Relaxed structures: La5AgSn2

In La5AgSn2, one Ag atom in 4 was replaced by Li or Zn. All runs used one cell of 32 atoms, in which the atoms and the lattice relaxed.

La5AgSn2 (I4/mmm), relaxed in r2SCAN+rVV10+SOC:
{"group": "I4/mmm", "cell": {"a": 7.225, "c": 9.19}, "sites": [["Ag", "2b", 0, 0, 0.5], ["La", "2a", 0, 0, 0], ["La", "8f", 0.25, 0.25, 0.25], ["Sn", "4c", 0, 0.5, 0]]}

La5AgSn2 (I4/mmm), relaxed in HSE06:
{"group": "I4/mmm", "cell": {"a": 7.318, "c": 9.222}, "sites": [["Ag", "2b", 0, 0, 0.5], ["La", "2a", 0, 0, 0], ["La", "8f", 0.25, 0.25, 0.25], ["Sn", "4c", 0, 0.5, 0]]}

Li substituting for Ag in La5AgSn2 (I4/mmm), 1 in 4, relaxed in r2SCAN:
{"group": "I4/mmm", "cell": {"a": 10.284, "c": 18.609}, "sites": [["Ag", "2b", 0, 0, 0.5], ["Ag", "4d", 0, 0.5, 0.25], ["La", "4c", 0, 0.5, 0], ["La", "4e", 0, 0, 0.2481], ["La", "16n", 0, 0.248, 0.3767], ["La", "16n", 0, 0.2568, 0.129], ["Li", "2a", 0, 0, 0], ["Sn", "8f", 0.25, 0.25, 0.25], ["Sn", "8h", 0.2412, 0.2412, 0]]}

Li substituting for Ag in La5AgSn2 (I4/mmm), 1 in 4, relaxed in PBEsol:
{"group": "I4/mmm", "cell": {"a": 10.047, "c": 18.363}, "sites": [["Ag", "2b", 0, 0, 0.5], ["Ag", "4d", 0, 0.5, 0.25], ["La", "4c", 0, 0.5, 0], ["La", "4e", 0, 0, 0.248], ["La", "16n", 0, 0.2482, 0.3767], ["La", "16n", 0, 0.2565, 0.1286], ["Li", "2a", 0, 0, 0], ["Sn", "8f", 0.25, 0.25, 0.25], ["Sn", "8h", 0.242, 0.242, 0]]}

Li substituting for Ag in La5AgSn2 (I4/mmm), 1 in 4, relaxed in r2SCAN+rVV10+SOC:
{"group": "I4/mmm", "cell": {"a": 10.204, "c": 18.521}, "sites": [["Ag", "2b", 0, 0, 0.5], ["Ag", "4d", 0, 0.5, 0.25], ["La", "4c", 0, 0.5, 0], ["La", "4e", 0, 0, 0.2478], ["La", "16n", 0, 0.248, 0.3767], ["La", "16n", 0, 0.2567, 0.129], ["Li", "2a", 0, 0, 0], ["Sn", "8f", 0.25, 0.25, 0.25], ["Sn", "8h", 0.2414, 0.2414, 0]]}

Li substituting for Ag in La5AgSn2 (I4/mmm), 1 in 4, relaxed in HSE06:
{"group": "I4/mmm", "cell": {"a": 10.331, "c": 18.563}, "sites": [["Ag", "2b", 0, 0, 0.5], ["Ag", "4d", 0, 0.5, 0.25], ["La", "4c", 0, 0.5, 0], ["La", "4e", 0, 0, 0.2489], ["La", "16n", 0, 0.2487, 0.3762], ["La", "16n", 0, 0.2548, 0.1283], ["Li", "2a", 0, 0, 0], ["Sn", "8f", 0.25, 0.25, 0.25], ["Sn", "8h", 0.2425, 0.2425, 0]]}

Zn substituting for Ag in La5AgSn2 (I4/mmm), 1 in 4, relaxed in r2SCAN:
{"group": "I4/mmm", "cell": {"a": 10.294, "c": 18.466}, "sites": [["Ag", "2b", 0, 0, 0.5], ["Ag", "4d", 0, 0.5, 0.25], ["La", "4c", 0, 0.5, 0], ["La", "4e", 0, 0, 0.2512], ["La", "16n", 0, 0.249, 0.1247], ["La", "16n", 0, 0.2504, 0.3751], ["Sn", "8f", 0.25, 0.25, 0.25], ["Sn", "8h", 0.2488, 0.2488, 0], ["Zn", "2a", 0, 0, 0]]}

Zn substituting for Ag in La5AgSn2 (I4/mmm), 1 in 4, relaxed in PBEsol:
{"group": "I4/mmm", "cell": {"a": 10.06, "c": 18.221}, "sites": [["Ag", "2b", 0, 0, 0.5], ["Ag", "4d", 0, 0.5, 0.25], ["La", "4c", 0, 0.5, 0], ["La", "4e", 0, 0, 0.2503], ["La", "16n", 0, 0.2496, 0.1245], ["La", "16n", 0, 0.2499, 0.3749], ["Sn", "8f", 0.25, 0.25, 0.25], ["Sn", "8h", 0.2495, 0.2495, 0], ["Zn", "2a", 0, 0, 0]]}

Zn substituting for Ag in La5AgSn2 (I4/mmm), 1 in 4, relaxed in r2SCAN+rVV10+SOC:
{"group": "I4/mmm", "cell": {"a": 10.214, "c": 18.376}, "sites": [["Ag", "2b", 0, 0, 0.5], ["Ag", "4d", 0, 0.5, 0.25], ["La", "4c", 0, 0.5, 0], ["La", "4e", 0, 0, 0.2505], ["La", "16n", 0, 0.2494, 0.1246], ["La", "16n", 0, 0.2501, 0.375], ["Sn", "8f", 0.25, 0.25, 0.25], ["Sn", "8h", 0.2492, 0.2492, 0], ["Zn", "2a", 0, 0, 0]]}

Zn substituting for Ag in La5AgSn2 (I4/mmm), 1 in 4, relaxed in HSE06:
{"group": "I4/mmm", "cell": {"a": 10.343, "c": 18.432}, "sites": [["Ag", "2b", 0, 0, 0.5], ["Ag", "4d", 0, 0.5, 0.25], ["La", "4c", 0, 0.5, 0], ["La", "4e", 0, 0, 0.2501], ["La", "16n", 0, 0.2495, 0.1245], ["La", "16n", 0, 0.25, 0.375], ["Sn", "8f", 0.25, 0.25, 0.25], ["Sn", "8h", 0.2489, 0.2489, 0], ["Zn", "2a", 0, 0, 0]]}
